Relaxed structures: Al2NP

Films of Al2NP with (11-20) faces were cut to different thicknesses. Each has the bulk's composition, and bare surfaces. Indices refer to the conventional cell of the ordered crystal (R3m). The in-plane lattice was held at the bulk's, and all atoms relaxed.

The (11-20) surface of Al2NP (R3m), 10.3 Å film, relaxed in PBEsol (VASP):
24
Lattice="6.1419 0.0002 0 -1.9341 5.6474 0 0 0 21.6167" pbc="T T F"
P 5.066 0.749 5.895
Al -0.735 2.893 6.653
N 0.788 3.811 7.042
Al 1.207 5.608 7.136
Al 0.077 0.257 7.915
P 3.868 3.662 8.136
N 1.861 0.872 8.316
Al 1.671 2.883 8.405
P 4.865 0.768 9.768
Al 2.588 0.039 9.987
Al -1.008 3.041 9.977
N 0.813 3.641 10.063
Al -0.041 0.218 11.64
N 1.78 0.817 11.554
Al 1.621 2.862 11.63
P 3.898 3.592 11.849
Al 2.638 0.06 13.211
N 0.894 3.695 13.301
P 4.835 0.838 13.48
Al -0.89 3.08 13.701
Al 2.174 2.784 14.48
N 1.755 0.987 14.575
Al 0.233 0.069 14.964
P 4.098 3.572 15.721
